Relaxed structures from a DFT study of Hf on In's site in InP (F-43m)

They can include metastable forms, forms that only their symmetry keeps from distorting, and reference structures, such as a clean host or a free molecule. Many lattices were held, and may come from another functional.

A supercell with the defect (1 Hf, 31 In and 32 P atoms, charge +1), relaxed in r2SCAN:
64
Lattice="0 11.8937 0 -11.8937 0 0 0 0 11.8937" pbc="T T T"
In -2.984 2.983 0.018
In -5.947 5.945 0.001
In 0 5.946 0
In -8.91 8.909 0.018
In -5.947 11.892 0.001
Hf 0 11.892 0
P -10.442 1.451 1.452
P -4.464 1.485 1.486
P -7.437 4.455 1.489
P -1.486 4.463 1.486
P -10.408 7.428 1.486
P -4.456 7.436 1.488
P -7.429 10.407 1.486
P -1.452 10.441 1.452
In -2.984 0.017 2.984
In -5.946 2.974 2.977
In -0.018 2.983 2.984
In -8.918 5.946 2.977
In -2.976 5.945 2.976
In -11.876 8.909 2.984
In -5.947 8.916 2.976
In -8.91 11.875 2.984
P -7.437 1.486 4.457
P -1.485 1.484 4.465
P -10.406 4.455 4.457
P -4.461 4.459 4.461
P -7.432 7.431 4.462
P -1.488 7.436 4.457
P -10.408 10.407 4.464
P -4.456 10.404 4.457
In -8.918 2.974 5.948
In -2.976 2.974 5.947
In -5.947 5.945 5.947
In 0 5.945 5.947
In -8.918 8.916 5.946
In -2.976 8.916 5.948
In -5.947 11.892 5.947
In 0 11.892 5.947
P -10.408 1.484 7.43
P -4.457 1.486 7.437
P -7.433 4.459 7.433
P -1.488 4.455 7.438
P -10.406 7.436 7.437
P -4.461 7.431 7.433
P -7.437 10.404 7.438
P -1.486 10.407 7.43
In -8.91 0.017 8.91
In -11.876 2.982 8.91
In -5.947 2.974 8.918
In -8.917 5.945 8.918
In -2.976 5.946 8.918
In -5.946 8.916 8.918
In -0.018 8.909 8.91
In -2.984 11.874 8.91
P -7.429 1.484 10.409
P -1.452 1.451 10.442
P -10.408 4.463 10.408
P -4.456 4.455 10.406
P -7.437 7.436 10.406
P -1.486 7.428 10.408
P -10.441 10.441 10.442
P -4.464 10.407 10.408
In -8.91 2.983 11.876
In -2.984 8.909 11.876

A supercell with the defect (1 Hf, 107 In and 108 P atoms, charge +1), relaxed in r2SCAN:
216
Lattice="0 17.8406 0 -17.8406 0 0 0 0 17.8406" pbc="T T T"
In -11.881 0 0
In -5.96 0 0
In -8.92 2.977 0
In -2.985 2.985 0.021
In -5.945 5.945 0.003
In 0 5.96 0
In -14.864 8.92 0
In -8.92 8.921 0
In -2.977 8.92 0
In -11.896 11.896 0.003
In 0 11.88 0
In -14.856 14.855 0.021
In -8.921 14.864 0
P -1.446 16.394 1.446
P -16.389 1.452 1.453
P -10.403 1.487 1.487
P -4.467 1.485 1.486
P -13.386 4.455 1.488
P -7.434 4.461 1.487
P -1.485 4.468 1.485
P -16.353 7.437 1.487
P -10.409 7.431 1.485
P -4.461 7.434 1.487
P -13.38 10.407 1.487
P -7.431 10.41 1.485
P -1.488 10.403 1.488
P -16.355 13.373 1.486
P -10.407 13.38 1.487
P -4.453 13.387 1.489
P -13.373 16.355 1.485
P -7.437 16.353 1.488
In -8.921 0 2.977
In -2.984 0.019 2.984
In -11.889 2.972 2.971
In -5.953 2.978 2.979
In -0.021 2.985 2.986
In -8.922 5.949 2.974
In -14.869 5.951 2.972
In -2.979 5.952 2.979
In -11.892 8.919 2.974
In -5.949 8.921 2.974
In 0 8.92 2.977
In -14.862 11.887 2.979
In -8.919 11.892 2.974
In -2.972 11.889 2.972
In -17.821 14.857 2.984
In -11.888 14.861 2.98
In -5.952 14.868 2.973
In -14.856 17.82 2.985
P -13.386 1.489 4.454
P -7.434 1.486 4.461
P -1.486 1.485 4.468
P -16.352 4.454 4.454
P -10.409 4.459 4.459
P -4.461 4.461 4.461
P -13.381 7.432 4.459
P -7.434 7.434 4.46
P -1.487 7.434 4.461
P -16.354 10.406 4.461
P -10.407 10.406 4.46
P -4.46 10.408 4.46
P -13.38 13.379 4.461
P -7.433 13.381 4.46
P -1.489 13.387 4.453
P -16.356 16.355 4.468
P -10.407 16.354 4.461
P -4.453 16.352 4.453
In -5.944 0.003 5.945
In -8.921 2.974 5.948
In -11.893 5.947 5.947
In -5.949 5.949 5.949
In -0.003 5.945 5.945
In -14.866 8.919 5.948
In -8.92 8.92 5.948
In -2.974 8.921 5.949
In -17.838 11.896 5.944
In -11.891 11.891 5.949
In -5.947 11.893 5.948
In -8.919 14.866 5.949
In -11.896 17.837 5.945
In 0 0 5.96
In -14.869 2.972 5.951
In -2.979 2.979 5.953
In -14.862 14.861 5.953
In -2.972 14.868 5.952
P -16.353 1.487 7.437
P -10.41 1.486 7.431
P -4.461 1.486 7.434
P -13.381 4.459 7.432
P -7.434 4.46 7.434
P -1.487 4.461 7.434
P -16.355 7.431 7.431
P -10.407 7.433 7.433
P -4.46 7.434 7.434
P -13.381 10.407 7.434
P -7.434 10.407 7.434
P -1.485 10.41 7.431
P -16.354 13.38 7.434
P -10.407 13.381 7.434
P -4.46 13.381 7.433
P -13.38 16.354 7.434
P -7.431 16.356 7.431
P -1.488 16.353 7.437
In -14.864 0 8.92
In -8.92 0 8.92
In -2.977 0 8.921
In -11.892 2.975 8.919
In -5.949 2.974 8.921
In 0 2.977 8.92
In -14.866 5.948 8.919
In -8.92 5.948 8.92
In -2.974 5.949 8.922
In -11.893 8.92 8.92
In -5.948 8.92 8.921
In 0 8.921 8.92
In -14.866 11.892 8.921
In -8.92 11.893 8.92
In -2.974 11.892 8.919
In -11.892 14.867 8.922
In -5.949 14.866 8.919
In 0 14.864 8.921
P -13.38 1.487 10.406
P -7.431 1.486 10.41
P -1.487 1.488 10.403
P -16.353 4.461 10.406
P -10.406 4.46 10.406
P -4.459 4.459 10.408
P -13.38 7.434 10.406
P -7.433 7.433 10.407
P -1.485 7.431 10.409
P -16.355 10.41 10.41
P -10.407 10.407 10.407
P -4.46 10.406 10.407
P -13.381 13.381 10.408
P -7.434 13.381 10.407
P -1.487 13.38 10.407
P -16.353 16.354 10.403
P -10.409 16.356 10.409
P -4.461 16.354 10.407
In -11.895 0.004 11.895
In 0 0 11.881
In -14.862 2.979 11.888
In -8.919 2.975 11.892
In -2.972 2.972 11.889
In -17.837 5.945 11.895
In -11.891 5.95 11.891
In -5.947 5.947 11.893
In -14.866 8.921 11.892
In -8.92 8.921 11.892
In -2.974 8.919 11.892
In -11.893 11.893 11.893
In -5.949 11.891 11.891
In -0.003 11.896 11.896
In -14.869 14.869 11.889
In -8.922 14.867 11.892
In -2.979 14.861 11.888
In -5.945 17.837 11.896
P -16.355 1.486 13.373
P -10.406 1.487 13.38
P -4.454 1.489 13.386
P -13.379 4.462 13.379
P -7.432 4.459 13.381
P -1.488 4.455 13.386
P -16.353 7.434 13.38
P -10.406 7.434 13.38
P -4.459 7.432 13.381
P -13.381 10.409 13.381
P -7.434 10.407 13.381
P -1.487 10.407 13.38
P -16.352 13.386 13.386
P -10.408 13.381 13.381
P -4.461 13.379 13.38
P -13.386 16.352 13.386
P -7.434 16.354 13.38
P -1.485 16.356 13.373
In -14.856 0.019 14.856
In -8.92 0 14.864
In -17.821 2.985 14.856
In -11.888 2.979 14.862
In -5.951 2.972 14.869
In -8.919 5.949 14.866
In -14.862 5.953 14.862
In -2.972 5.951 14.869
In -11.892 8.921 14.866
In -5.949 8.919 14.866
In 0 8.92 14.864
In -14.869 11.889 14.869
In -8.921 11.892 14.866
In -2.979 11.887 14.862
In -11.889 14.869 14.869
In -5.953 14.861 14.862
In -0.021 14.855 14.856
In -2.986 17.82 14.856
P -13.373 1.486 16.355
P -7.437 1.487 16.353
P -1.453 1.452 16.389
P -16.355 4.467 16.355
P -10.406 4.461 16.353
P -4.454 4.454 16.352
P -13.38 7.434 16.353
P -7.431 7.431 16.355
P -1.487 7.437 16.353
P -16.353 10.404 16.353
P -10.41 10.41 16.355
P -4.461 10.406 16.354
P -13.386 13.386 16.352
P -7.434 13.38 16.354
P -1.486 13.373 16.356
P -16.389 16.387 16.389
P -10.403 16.353 16.353
P -4.468 16.355 16.355
Hf -17.837 0.004 17.837
In -14.856 2.985 17.821
In -11.895 5.945 17.837
In -5.944 11.896 17.838
In -2.984 14.857 17.821

A supercell with the defect (1 Hf, 31 In and 32 P atoms, charge +1), relaxed in HSE06 with r2SCAN's correction to the forces for the k-mesh:
64
Lattice="0 11.8446 0 -11.8446 0 0 0 0 11.8446" pbc="T T T"
In -5.923 -0.001 0.001
In -2.974 2.973 0.02
In -5.923 5.921 0.001
In -0.001 5.922 0.001
In -8.872 8.872 0.02
Hf -0.002 11.843 0.002
P -10.391 1.454 1.451
P -4.445 1.481 1.479
P -7.405 4.439 1.481
P -1.479 4.448 1.479
P -10.364 7.4 1.479
P -4.438 7.407 1.481
P -7.397 10.366 1.479
P -1.454 10.392 1.453
In -2.975 0.019 2.975
In -5.923 2.963 2.965
In -0.02 2.973 2.974
In -8.881 5.922 2.965
In -2.965 5.921 2.965
In -11.827 8.87 2.974
In -5.923 8.88 2.965
In -8.872 11.825 2.974
P -7.405 1.483 4.438
P -1.479 1.481 4.445
P -10.362 4.44 4.437
P -4.442 4.443 4.442
P -7.401 7.403 4.442
P -1.481 7.407 4.438
P -10.364 10.366 4.445
P -4.438 10.364 4.438
In -5.923 -0.001 5.923
In -8.882 2.963 5.923
In -2.964 2.963 5.923
In -5.923 5.921 5.923
In -0.001 5.921 5.923
In -8.882 8.88 5.923
In -2.965 8.88 5.923
In -0.001 11.843 5.923
P -10.364 1.481 7.397
P -4.438 1.483 7.405
P -7.401 4.443 7.402
P -1.481 4.439 7.405
P -10.362 7.407 7.405
P -4.442 7.403 7.401
P -7.405 10.364 7.405
P -1.479 10.366 7.397
In -8.872 0.02 8.872
In -11.826 2.973 8.872
In -5.923 2.963 8.882
In -8.881 5.922 8.881
In -2.964 5.922 8.882
In -5.923 8.88 8.882
In -0.02 8.871 8.872
In -2.974 11.825 8.872
P -7.397 1.481 10.364
P -1.451 1.453 10.391
P -10.364 4.448 10.364
P -4.437 4.44 10.362
P -7.405 7.407 10.362
P -1.479 7.4 10.364
P -10.391 10.394 10.391
P -4.445 10.366 10.364
In -8.872 2.973 11.826
In -2.974 8.87 11.826

A supercell with the defect (1 Hf, 31 In and 32 P atoms, charge +1), relaxed in PBEsol with r2SCAN's correction to the forces for the k-mesh:
64
Lattice="0 11.8636 0 -11.8636 0 0 0 0 11.8636" pbc="T T T"
In -5.932 0 0
In -2.975 2.973 0.019
In -5.932 5.932 0
In 0 5.932 0
In -8.89 8.889 0.019
P -10.416 1.448 1.447
P -1.443 10.422 1.443
P -4.451 1.482 1.48
P -7.417 4.447 1.482
P -1.48 4.455 1.48
P -10.382 7.413 1.481
P -4.444 7.419 1.485
P -7.409 10.384 1.48
In -2.976 0.015 2.976
In -5.932 2.966 2.967
In -0.019 2.974 2.975
In -8.898 5.932 2.967
In -2.971 5.928 2.971
In -11.85 8.889 2.975
In -5.936 8.893 2.97
In -8.89 11.845 2.975
P -7.418 1.485 4.443
P -10.379 4.446 4.443
P -4.45 4.448 4.45
P -7.415 7.414 4.45
P -1.485 7.42 4.444
P -4.445 10.379 4.444
P -1.481 1.482 4.451
P -10.382 10.383 4.451
In -5.932 0 5.932
In 0 0 5.932
In -8.897 2.967 5.933
In -2.967 2.966 5.932
In -5.933 5.93 5.933
In 0 5.932 5.932
In -8.897 8.896 5.932
In -2.97 8.894 5.936
P -10.381 1.483 7.41
P -4.443 1.485 7.418
P -7.414 4.45 7.414
P -1.482 4.447 7.417
P -10.379 7.42 7.418
P -4.45 7.414 7.415
P -7.417 10.381 7.417
P -1.48 10.384 7.409
In -8.89 0.016 8.89
In -11.848 2.974 8.89
In -5.933 2.967 8.897
In -8.897 5.931 8.897
In -2.967 5.932 8.897
In -5.932 8.896 8.898
In -0.019 8.889 8.89
In -2.975 11.845 8.89
P -1.447 1.448 10.415
P -7.41 1.483 10.381
P -4.443 4.446 10.378
P -10.381 4.454 10.381
P -7.418 7.421 10.379
P -1.481 7.413 10.382
P -10.416 10.417 10.415
P -4.451 10.383 10.382
In -8.89 2.974 11.849
In -2.976 8.888 11.85
Hf -11.862 0.002 11.862
